Relaxed structures: Ni3Fe

Biaxial strain was applied to Ni3Fe in the (0001) plane. Positive strain is tensile. Indices refer to the conventional cell of the ordered crystal (R-3m). On the cubic axes of the simpler crystal in which Fe and Ni aren't told apart, (0001) is of the type {111}. The atoms and the rest of the lattice relaxed, so that the only stress is the imposed one.

Ni3Fe (R-3m), -1.5% biaxial strain in the (0001) plane, spin-polarized, relaxed in PBEsol (VASP):
{"group": "R-3m", "cell": {"a": 2.421, "c": 24.379}, "sites": [["Fe", "3a", 0, 0, 0], ["Ni", "3b", 0, 0, 0.5], ["Ni", "6c", 0, 0, 0.2501]]}

Ni3Fe (R-3m), +1.5% biaxial strain in the (0001) plane, spin-polarized, relaxed in PBEsol (VASP):
{"group": "R-3m", "cell": {"a": 2.495, "c": 23.996}, "sites": [["Fe", "3a", 0, 0, 0], ["Ni", "3b", 0, 0, 0.5], ["Ni", "6c", 0, 0, 0.2501]]}

Ni3Fe (R-3m), +3% biaxial strain in the (0001) plane, spin-polarized, relaxed in PBEsol (VASP):
{"group": "R-3m", "cell": {"a": 2.532, "c": 23.794}, "sites": [["Fe", "3a", 0, 0, 0], ["Ni", "3b", 0, 0, 0.5], ["Ni", "6c", 0, 0, 0.2501]]}

Ni3Fe (R-3m), +3% biaxial strain in the (0001) plane, other dimensions held, spin-polarized, relaxed in PBEsol (VASP):
{"group": "R-3m", "cell": {"a": 2.532, "c": 24.188}, "sites": [["Fe", "3a", 0, 0, 0], ["Ni", "3b", 0, 0, 0.5], ["Ni", "6c", 0, 0, 0.2502]]}
